Relaxed structures: GaAl2

Films of GaAl2 with (100) faces were cut to different thicknesses. Each has the bulk's composition, and bare surfaces. Indices refer to the conventional cell of the ordered crystal (C2/m). On the cubic axes of the simpler crystal in which Al and Ga aren't told apart, (100) is of the type {111}. The in-plane lattice was held at the bulk's, and all atoms relaxed.

GaAl2 (C2/m), relaxed in PBEsol (GPAW):
{"group": "C2/m", "cell": {"a": 14.738, "b": 2.936, "c": 4.844, "beta": 107.2}, "sites": [["Al", "4i", 0.0838, 0, 0.7567], ["Al", "4i", 0.249, 0.5, 0.7502], ["Ga", "4i", 0.0841, 0.5, 0.2578]]}

The (100) surface of GaAl2 (C2/m), 7.0 Å film, relaxed in PBEsol (GPAW):
6
Lattice="2.9361 0 0 0 4.8446 0 0 0 17.6446" pbc="T T F"
Al 0 1.574 6.537
Ga 1.468 3.989 6.487
Al 1.468 2.345 8.835
Al 0 4.752 8.81
Al 1.468 0.678 11.108
Ga 0 3.107 11.157

The (100) surface of GaAl2 (C2/m), 14.0 Å film, relaxed in PBEsol (GPAW):
12
Lattice="2.9361 0 0 0 4.8446 0 0 0 24.6355" pbc="T T F"
Ga 1.468 3.957 6.383
Al 0 1.537 6.462
Al 1.468 2.313 8.78
Al 0 4.736 8.779
Al 1.468 0.67 11.116
Ga 0 3.098 11.14
Ga 0 1.405 13.496
Al 1.468 3.834 13.52
Al 1.468 2.191 15.855
Al 0 4.612 15.857
Al 0 2.967 18.173
Ga 1.468 0.547 18.252

The (100) surface of GaAl2 (C2/m), 21.0 Å film, relaxed in PBEsol (GPAW):
18
Lattice="2.9361 0 0 0 4.8446 0 0 0 31.6263" pbc="T T F"
Ga 1.468 3.971 6.339
Al 0 1.543 6.418
Al 1.468 2.311 8.729
Al 0 4.727 8.73
Al 1.468 0.673 11.063
Ga 0 3.102 11.064
Ga 0 1.389 13.435
Al 1.468 3.809 13.474
Al 1.468 2.165 15.83
Al 0 4.591 15.796
Ga 1.468 0.522 18.191
Al 0 2.947 18.153
Al 0 1.238 20.563
Ga 1.468 3.653 20.562
Al 1.468 2.028 22.896
Al 0 4.444 22.897
Al 1.468 0.367 25.208
Ga 0 2.784 25.287
